Computed properties of K6TaNbSe8 (R3)

K6TaNbSe8 was derived from K3SbSe4 (R3c) by replacing 50% of the Sb by Nb in an ordered pattern, then replacing Sb by Ta.

Method
Structure relaxed by r2SCAN in the program VASP. Also run on that structure: the hybrid HSE06@PBE (GPAW). Relaxed separately: PBEsol (VASP).

Computing times, on virtual CPUs of a shared server
Method | k-points | One run
r2SCAN (VASP) | 4×4×4 | not given
r2SCAN (GPAW) | 4×4×4 | 7 min on 8 CPUs
PBEsol (VASP) | 4×4×4 | not given
HSE06@PBE (GPAW) | 2×2×2 | 2.6 min on 4 CPUs
One run is the wall time to compute the 16-atom cell from scratch, at fixed geometry with those k-points, plus any analysis of its bands, orbitals and charges, which differs between methods.

Properties
Band gap (eV): r2SCAN gives 2.18, HSE06@PBE gives 2.93, PBEsol gives 1.82
Formation energy (eV/atom): r2SCAN gives −1.327, PBEsol gives −1.069
Volume per atom (Å³): r2SCAN gives 32.65, PBEsol gives 31.52
Harmonic-mean electron mass (m_e): r2SCAN gives 1.173, PBEsol gives 1.089
Harmonic-mean hole mass (m_e): r2SCAN gives 1.18, PBEsol gives 1.09

In r2SCAN the gap is direct; the valence edge is mainly Se p; the conduction edge is mainly Nb d and Ta d.

Stability
At 0 K, the machine-learned potential PET-MAD-S 1.6 finds no imaginary vibration at the zone centre.

Structure
{"space_group": "R3 (No. 146, hexagonal axes)", "abc_angstrom": [11.759, 11.759, 13.086], "angles": [90, 90, 120], "sites": [["K", "9b", 0.1124, 0.3218, 0.3238], ["K", "9b", 0.3445, 0.2208, 0.1571], ["Se", "9b", 0.082, 0.2233, 0.0628], ["Se", "3a", 0, 0, 0.3231], ["Se", "9b", 0.1106, 0.5849, 0.2297], ["Se", "3a", 0, 0, 0.8228], ["Nb", "3a", 0, 0, 0.0053], ["Ta", "3a", 0, 0, 0.5055]]}